Cubic Y4PoTe3 from first principles

Y4PoTe3 was modelled from YPo (Fm-3m) by replacing 75% of the Po by Te in an ordered pattern.

r2SCAN: meta-GGA DFT, gave the structure
PBEsol: plane-wave DFT, relaxed for itself
PET-MAD-S 1.6: machine-learned potential, relaxed for itself

Computing times, on virtual CPUs of a shared AMD EPYC server
Method | k-points | One run
r2SCAN | 6×6×6 | 39 s on 1 CPU
PBEsol | 6×6×6 | 30 s on 1 CPU
r2SCAN+SOC | 6×6×6 | 75 s on 2 CPUs
HSE06 | 5×5×5 | 39 s on 8 CPUs
PET-MAD-S 1.6 | n/a | under 1 s on 1 CPU
One run is the wall time to compute the 8-atom cell from scratch, at fixed geometry with those k-points, plus any analysis of its bands, orbitals and charges, which differs between methods.

Spin-orbit coupling splits the 6p bands of Po by 2 eV or more, so the gaps, masses and densities of states of a method without it are rough. The density of states is a broadened average over interpolated bands, and can be 20% or more from the value at the Fermi level itself.

The crystal is cubic (Pm-3m). Its primitive cell in fractional coordinates:
a, b, c = 6.209, 6.209, 6.209 Å; α, β, γ = 90°, 90°, 90°
Y 0 0 0
Y 0 0.5 0.5
Y 0.5 0 0.5
Y 0.5 0.5 0
Te 0.5 0.5 0.5
Te 0.5 0 0
Te 0 0.5 0
Po 0 0 0.5

At 0 K, PBEsol finds it unstable, with imaginary vibration at the zone centre (down to 36i cm⁻¹).

Property | Method and value
Formation energy (eV/atom) | r2SCAN gives −1.430, PBEsol gives −1.269, PET-MAD-S 1.6 gives −1.415
Volume per atom (Å³) | r2SCAN gives 29.92, PBEsol gives 28.72, PET-MAD-S 1.6 gives 29.77
Bulk modulus (GPa) | r2SCAN gives 64, PBEsol gives 66, PET-MAD-S 1.6 gives 59
Density of states within 0.4 eV of E_F (states/eV per atom) | r2SCAN gives 0.56, PBEsol gives 0.56
Shear modulus (GPa) | r2SCAN gives 22, PET-MAD-S 1.6 gives 14

It has no band gap in r2SCAN, and the states at the Fermi level are mainly Y d. It has none in HSE06 either.